Computed properties of SrNi2Pb2 (I4/mmm)

This crystal was built from SrNi2Si2 (I4/mmm) by replacing Si by Pb.

r2SCAN: meta-GGA DFT (our DFT code), gave the structure
HSE06: hybrid DFT (our DFT code), relaxed for itself
PBEsol: plane-wave DFT (our DFT code), relaxed for itself

Computing times, on virtual CPUs of a shared AMD EPYC server
Method | k-points | One run
r2SCAN (our DFT code) | 9×9×9 | 58 s on 1 CPU
r2SCAN (VASP) | 9×9×9 | not given
PBEsol (our DFT code) | 9×9×9 | 36 s on 1 CPU
r2SCAN+rVV10 (our DFT code) | 9×9×9 | 2.3 min on 2 CPUs
HSE06 (our DFT code) | 7×7×7 | 42 s on 4 CPUs
RPA@r2SCAN (VASP) | n/a | not given
One run is the wall time to compute the 5-atom cell from scratch, at fixed geometry with those k-points, plus any analysis of its bands, orbitals and charges, which differs between methods. The RPA's time for a cell covers about twenty starts of its program, on the primitive cell and several k-meshes, which count as one run.

A machine-learned potential finds that this structure, once disturbed, distorts and gains at least 65 meV per atom. The properties listed below are for a state with no moment on Ni. HSE06 tends to make a metal's bands too wide and its moments too large, so a GGA is often nearer to measurement. The density of states is a broadened average over interpolated bands, and can be 20% or more from the value at the Fermi level itself.

The crystal is tetragonal (I4/mmm). Its primitive cell in JSON:
{"lattice_angstrom": [[-4.5718, 0.0, 0.0], [0.0, 4.5718, 0.0], [2.2859, -2.2859, -5.5288]], "species": ["Pb", "Pb", "Ni", "Ni", "Sr"], "fractional": [[0.6439, 0.6439, 0.2878], [0.3561, 0.3561, 0.7122], [0.75, 0.25, 0.5], [0.25, 0.75, 0.5], [0.0, 0.0, 0.0]]}

At 0 K, PBEsol finds it unstable, with imaginary vibration at the zone centre (down to 49i cm⁻¹). The RPA's numerical error is about 5 meV per atom in a crystal with a clear gap and 15 in one without, or at times three times that, so it doesn't resolve smaller differences. Its formation energies count from magnetic elements whose own energies can be 0.1 to 0.2 eV per atom off. In RPA@r2SCAN (VASP), at the r2SCAN geometry, this crystal's formation energy from the elements is −0.155 eV/atom.

Property | Method and value
Formation energy (eV/atom) | r2SCAN gives −0.186, HSE06 gives −0.194, PBEsol gives −0.142
Volume per atom (Å³) | r2SCAN gives 23.11, HSE06 gives 23.27, PBEsol gives 22.56
Density of states at E_F (states/eV per atom) | r2SCAN gives 0.61, HSE06 gives 0.46, PBEsol gives 0.65
Highest phonon at Γ (cm⁻¹) | PBEsol gives 203

It has no band gap in r2SCAN. It has none in HSE06 either.